Relaxed structures: Y6Te3Se2

In Y6Te3Se2, one Se atom in 6 was replaced by P or S. All runs used one cell of 33 atoms, in which the atoms and the lattice relaxed.

Y6Te3Se2 (C2/m), relaxed in HSE06:
{"group": "C2/m", "cell": {"a": 7.147, "b": 4.126, "c": 20.932, "beta": 96.54}, "sites": [["Se", "4i", 0.0488, 0.5, 0.647], ["Te", "2a", 0, 0, 0], ["Te", "4i", 0.2278, 0.5, 0.1834], ["Y", "4i", 0.0931, 0, 0.2788], ["Y", "4i", 0.1373, 0.5, 0.912], ["Y", "4i", 0.1893, 0, 0.5682]]}

Y6Te3Se2 (C2/m), relaxed in HISS:
{"group": "C2/m", "cell": {"a": 7.149, "b": 4.128, "c": 20.929, "beta": 96.54}, "sites": [["Se", "4i", 0.0491, 0.5, 0.6477], ["Te", "2a", 0, 0, 0], ["Te", "4i", 0.2277, 0.5, 0.1831], ["Y", "4i", 0.0929, 0, 0.2782], ["Y", "4i", 0.1373, 0.5, 0.912], ["Y", "4i", 0.1893, 0, 0.5681]]}

P substituting for Se in Y6Te3Se2 (C2/m), 1 in 6, relaxed in r2SCAN:
33
Lattice="6.219 -3.59 -0.0003 0 -7.1801 -0.0007 0 2.3914 -20.8021" pbc="T T T"
Te 4.138 -4.794 -20.796
Te 2.073 -1.189 -20.796
Te 0.008 2.386 -20.795
Y 0.001 -2.395 -18.969
Y 4.145 -2.395 -18.969
Y 2.073 -5.985 -18.933
Te 4.173 -7.197 -16.985
Te 2.073 -3.561 -16.984
Te 6.192 -3.607 -16.984
Y 0.084 -4.837 -14.959
Y 4.061 -4.837 -14.959
Y 2.073 -1.1 -14.958
P 2.073 -5.984 -13.457
Se 0 -2.394 -13.469
Se 4.146 -2.394 -13.469
Y 4.087 -7.147 -11.866
Y 2.073 -3.658 -11.866
Y 0.059 0.033 -11.865
Y 6.217 -8.376 -8.985
Y 4.148 -4.786 -8.985
Y 2.073 -1.2 -8.983
Se 2.073 -5.983 -7.353
Se 6.218 -5.985 -7.351
Se 4.147 -2.395 -7.351
Y 4.143 -7.181 -5.808
Y 2.073 -3.59 -5.807
Y 0.003 -0.001 -5.807
Te 0 -4.787 -3.819
Te 4.146 -4.787 -3.819
Te 2.073 -1.197 -3.811
Y 2.073 -5.976 -1.832
Y 6.212 -5.987 -1.833
Y 4.153 -2.397 -1.833

P substituting for Se in Y6Te3Se2 (C2/m), 1 in 6, relaxed in PBEsol:
33
Lattice="6.1118 -3.5282 -0.0001 0 -7.0564 -0.0002 0 2.3516 -20.6318" pbc="T T T"
Te 0.011 -4.711 -20.623
Te 4.063 -4.711 -20.623
Te 2.037 -1.164 -20.623
Y 2.037 -5.88 -18.758
Y 0 -2.353 -18.802
Y 4.074 -2.353 -18.802
Te 4.104 -7.073 -16.828
Te 2.037 -3.495 -16.828
Te 6.083 -3.545 -16.828
Y 0.072 -4.746 -14.833
Y 4.002 -4.746 -14.833
Y 2.037 -1.092 -14.833
P 2.037 -5.88 -13.326
Se 0 -2.352 -13.326
Se 4.075 -2.352 -13.326
Y 4.018 -7.024 -11.765
Y 2.037 -3.593 -11.764
Y 0.057 0.033 -11.764
Y 6.109 -8.231 -8.915
Y 4.078 -4.703 -8.915
Y 2.037 -1.181 -8.914
Se 2.037 -5.88 -7.325
Se 6.111 -5.882 -7.321
Se 4.075 -2.354 -7.321
Y 4.071 -7.057 -5.768
Y 2.037 -3.529 -5.768
Y 0.003 -0.001 -5.768
Te 0 -4.704 -3.801
Te 4.075 -4.704 -3.801
Te 2.037 -1.177 -3.791
Y 2.037 -5.87 -1.828
Y 6.103 -5.886 -1.827
Y 4.084 -2.358 -1.827

P substituting for Se in Y6Te3Se2 (C2/m), 1 in 6, relaxed in HSE06:
33
Lattice="6.1896 -3.5734 -0.0003 0 -7.1467 -0.0006 0 2.3806 -20.7528" pbc="T T T"
Te 4.117 -4.772 -20.745
Te 2.063 -1.181 -20.745
Te 0.01 2.375 -20.745
Y 2.063 -5.957 -18.889
Y 0.001 -2.384 -18.93
Y 4.126 -2.384 -18.93
Te 4.155 -7.165 -16.944
Te 6.161 -3.591 -16.943
Te 2.063 -3.541 -16.943
Y 0.082 -4.813 -14.922
Y 4.044 -4.813 -14.922
Y 2.063 -1.097 -14.921
P 2.063 -5.956 -13.425
Se 0 -2.383 -13.437
Se 4.127 -2.383 -13.437
Y 4.069 -7.115 -11.843
Y 2.063 -3.64 -11.843
Y 0.057 0.032 -11.843
Y 6.187 -8.337 -8.958
Y 4.129 -4.764 -8.958
Y 2.063 -1.195 -8.957
Se 2.063 -5.956 -7.335
Se 6.189 -5.957 -7.333
Se 4.127 -2.384 -7.333
Y 4.123 -7.148 -5.798
Y 2.063 -3.574 -5.798
Y 0.003 -0.001 -5.797
Te 0 -4.765 -3.811
Te 4.127 -4.765 -3.811
Te 2.063 -1.191 -3.802
Y 6.182 -5.96 -1.822
Y 2.063 -5.947 -1.821
Y 4.134 -2.387 -1.821

P substituting for Se in Y6Te3Se2 (C2/m), 1 in 6, relaxed in HISS:
33
Lattice="6.1951 -3.5765 -0.0004 0 -7.153 -0.0009 0 2.3817 -20.7334" pbc="T T T"
Te 4.121 -4.777 -20.727
Te 2.065 -1.184 -20.726
Te 0.009 2.376 -20.726
Y 2.065 -5.963 -18.876
Y 0.001 -2.387 -18.914
Y 4.129 -2.387 -18.914
Te 4.158 -7.172 -16.935
Te 6.167 -3.595 -16.935
Te 2.065 -3.546 -16.935
Y 0.085 -4.819 -14.916
Y 4.045 -4.819 -14.916
Y 2.065 -1.096 -14.915
P 2.065 -5.962 -13.425
Se 0 -2.386 -13.441
Se 4.13 -2.386 -13.441
Y 4.072 -7.122 -11.834
Y 2.065 -3.644 -11.834
Y 0.058 0.031 -11.833
Y 6.193 -8.345 -8.951
Y 4.132 -4.768 -8.95
Y 2.065 -1.195 -8.949
Se 2.065 -5.961 -7.313
Se 6.194 -5.962 -7.312
Se 4.131 -2.386 -7.311
Y 4.127 -7.154 -5.781
Y 2.065 -3.577 -5.781
Y 0.003 -0.001 -5.781
Te 0 -4.769 -3.8
Te 4.13 -4.769 -3.8
Te 2.065 -1.193 -3.792
Y 2.065 -5.953 -1.819
Y 6.188 -5.965 -1.819
Y 4.137 -2.389 -1.819

S substituting for Se in Y6Te3Se2 (C2/m), 1 in 6, relaxed in r2SCAN:
33
Lattice="6.2085 -3.5841 0 0 -7.1682 0 0 2.3893 -20.7767" pbc="T T T"
Te 0.006 -4.782 -20.764
Te 4.133 -4.782 -20.764
Te 2.069 -1.188 -20.764
Y 2.069 -5.973 -18.908
Y 0.001 -2.389 -18.931
Y 4.138 -2.389 -18.931
Te 4.156 -7.178 -16.937
Te 2.069 -3.564 -16.936
Te 6.191 -3.594 -16.937
Y 0.056 -4.811 -14.931
Y 4.083 -4.811 -14.931
Y 2.069 -1.13 -14.931
S 2.069 -5.973 -13.453
Se 0 -2.389 -13.44
Se 4.139 -2.389 -13.44
Y 4.082 -7.136 -11.854
Y 2.069 -3.649 -11.855
Y 0.057 0.033 -11.854
Y 6.208 -8.362 -9
Y 4.14 -4.778 -9
Y 2.069 -1.196 -9
Se 2.069 -5.974 -7.358
Se 0 -2.39 -7.358
Se 4.139 -2.39 -7.358
Y 4.137 -7.169 -5.805
Y 2.069 -3.585 -5.805
Y 0.002 0 -5.805
Te 0 -4.779 -3.816
Te 4.139 -4.779 -3.816
Te 2.069 -1.195 -3.812
Y 2.069 -5.968 -1.829
Y 6.204 -5.976 -1.828
Y 4.144 -2.392 -1.828

S substituting for Se in Y6Te3Se2 (C2/m), 1 in 6, relaxed in PBEsol:
33
Lattice="6.1028 -3.5232 0.0001 0 -7.0465 0.0001 0 2.3493 -20.6089" pbc="T T T"
Te 0.01 -4.703 -20.595
Te 4.058 -4.703 -20.595
Te 2.034 -1.163 -20.595
Y 0 -2.348 -18.77
Y 4.068 -2.348 -18.77
Y 2.034 -5.872 -18.733
Te 4.093 -7.06 -16.786
Te 2.034 -3.495 -16.786
Te 6.078 -3.537 -16.786
Y 0.06 -4.732 -14.803
Y 4.008 -4.732 -14.803
Y 2.034 -1.104 -14.804
S 2.034 -5.871 -13.31
Se 0 -2.348 -13.302
Se 4.069 -2.348 -13.302
Y 4.007 -7.011 -11.759
Y 2.034 -3.593 -11.759
Y 0.061 0.036 -11.759
Y 6.101 -8.22 -8.93
Y 4.07 -4.697 -8.93
Y 2.034 -1.177 -8.929
Se 2.034 -5.872 -7.331
Se 6.102 -5.873 -7.328
Se 4.069 -2.35 -7.328
Y 4.065 -7.046 -5.767
Y 2.034 -3.525 -5.768
Y 0.003 0 -5.767
Te 6.102 -8.221 -3.799
Te 4.069 -4.697 -3.799
Te 2.034 -1.176 -3.791
Y 2.034 -5.863 -1.825
Y 6.095 -5.877 -1.824
Y 4.077 -2.353 -1.824

S substituting for Se in Y6Te3Se2 (C2/m), 1 in 6, relaxed in HSE06:
33
Lattice="6.1781 -3.567 0.0001 0 -7.1341 0.0002 0 2.3786 -20.7374" pbc="T T T"
Te 0.007 -4.759 -20.724
Te 4.112 -4.759 -20.724
Te 2.059 -1.18 -20.725
Y 2.059 -5.944 -18.875
Y 0.001 -2.377 -18.902
Y 4.118 -2.377 -18.902
Te 4.138 -7.144 -16.904
Te 6.159 -3.577 -16.904
Te 2.059 -3.545 -16.903
Y 0.055 -4.787 -14.901
Y 4.064 -4.787 -14.901
Y 2.059 -1.124 -14.902
S 2.059 -5.944 -13.429
Se 0 -2.377 -13.414
Se 4.119 -2.377 -13.414
Y 4.062 -7.101 -11.836
Y 2.059 -3.632 -11.836
Y 0.057 0.033 -11.836
Y 6.177 -8.322 -8.979
Y 4.12 -4.755 -8.979
Y 2.059 -1.19 -8.979
Se 2.059 -5.945 -7.344
Se 0 -2.379 -7.344
Se 4.119 -2.379 -7.344
Y 4.117 -7.135 -5.795
Y 2.059 -3.567 -5.795
Y 0.002 -0.001 -5.795
Te 0 -4.756 -3.809
Te 4.119 -4.756 -3.809
Te 2.059 -1.189 -3.804
Y 2.059 -5.939 -1.82
Y 6.172 -5.948 -1.82
Y 4.124 -2.381 -1.82

S substituting for Se in Y6Te3Se2 (C2/m), 1 in 6, relaxed in HISS:
33
Lattice="6.18 -3.5682 0 0 -7.1363 0 0 2.3788 -20.733" pbc="T T T"
Te 0.006 -4.761 -20.72
Te 4.114 -4.761 -20.72
Te 2.06 -1.182 -20.72
Y 2.06 -5.947 -18.874
Y 0.001 -2.379 -18.897
Y 4.119 -2.379 -18.897
Te 4.137 -7.146 -16.906
Te 6.163 -3.578 -16.906
Te 2.06 -3.549 -16.906
Y 0.053 -4.787 -14.909
Y 4.068 -4.787 -14.909
Y 2.06 -1.128 -14.909
S 2.06 -5.946 -13.443
Se 0 -2.378 -13.425
Se 4.12 -2.378 -13.425
Y 4.065 -7.105 -11.831
Y 2.06 -3.631 -11.831
Y 0.055 0.032 -11.831
Y 6.179 -8.325 -8.98
Y 4.121 -4.757 -8.98
Y 2.06 -1.19 -8.98
Se 2.06 -5.947 -7.328
Se 0 -2.38 -7.328
Se 4.12 -2.38 -7.328
Y 4.119 -7.137 -5.783
Y 2.06 -3.569 -5.783
Y 0.001 -0.001 -5.783
Te 0 -4.758 -3.803
Te 4.12 -4.758 -3.803
Te 2.06 -1.19 -3.798
Y 2.06 -5.941 -1.82
Y 6.175 -5.95 -1.82
Y 4.125 -2.382 -1.82
